Er2DyCo3Al8 (Immm)

The starting structure is that of Dy3Ir3Ga8 (Immm), with the Dy on one of its sites replaced by Er, Ir replaced by Co, and Ga replaced by Al.

Method
VASP relaxed the atoms and the lattice in PBE, with PBE PAW potentials (Al, Co, Dy_3, Er_3), a 520 eV cutoff, Gaussian smearing of 0.1 eV and 7×7×7 k-points along the computed cell's own vectors. The spins are collinear and spin–orbit coupling is left out, so no moment has an orbital part. An atom's moment is the part within a sphere round it, so the atoms' moments needn't add up to the cell's.

Computing times, on virtual CPUs of a shared Intel Xeon server
Method | k-points | Work | Runs | Total CPU time
PBE (VASP) | 7×7×7 | 1 cell of 14 atoms, relaxed | 6 | 9.4 h
A total includes any relaxation, mostly from another method's geometry, and further runs for band edges, spin states, other properties or references, whose cells and meshes can differ.

The 4f electrons of Dy are frozen in the core, as in Dy³⁺, so no computed moment includes theirs. By Hund's rules the free ion has 10 μB, from spin and orbit together, and a crystal's field can lower that. The 4f electrons of Er are frozen in the core, as in Er³⁺, so no computed moment includes theirs. By Hund's rules the free ion has 9 μB, from spin and orbit together, and a crystal's field can lower that. The PBE formation energy is against the pure elements, each relaxed by the same method, and has no fitted corrections. In a test on known compounds, such values lay typically 0.05 eV per atom from measured enthalpies, and over 0.18 in one case of ten. It doesn't show whether the crystal is stable against other compounds.

Structure
The crystal is orthorhombic (Immm). Its 14-atom cell in fractional coordinates:
a, b, c = 4.172, 8.039, 8.039 Å; α, β, γ = 82.13°, 74.96°, 105.04°
Al 0.71 0.1 0.6799
Al 0.29 0.9 0.3201
Al 0.29 0.6799 0.1
Al 0.71 0.3201 0.9
Al 0.6402 0.8069 0.5264
Al 0.3598 0.1931 0.4736
Al 0.3598 0.5264 0.8069
Al 0.6402 0.4736 0.1931
Co 0.5 0 0
Co 0.7845 0.7845 0.2155
Co 0.2155 0.2155 0.7845
Dy 0 0.5 0.5
Er 0 0.1688 0.1688
Er 0 0.8312 0.8312

Spin moments in μB, without the 4f electrons of Dy and Er, in the same order of atoms:
PBE: 0.00 0.00 0.00 0.00 0.00 0.00 0.00 0.00 0.00 0.00 0.00 0.00 0.00 0.00

Results
Property | Method and value
Net spin moment of the 14-atom cell, without the 4f electrons of Dy and Er | PBE gives 0.00 μB
Formation energy | PBE gives −0.461 eV/atom
Volume | PBE gives 17.53 Å³ per atom

In PBE the state given has no atom with a moment of 0.1 μB or more, and no gap or one of under 0.1 eV. Its spins started with sizes of 2.5 μB on Co. The crystal was first relaxed from a start with parallel spins, and two other patterns of signs were then tried at that geometry. Both ended with much the same moments as the first. An order that wasn't tried may lie lower. The relaxation kept the symmetry of the atoms and their starting spins. Any distortions of under 0.02 Å were then averaged out.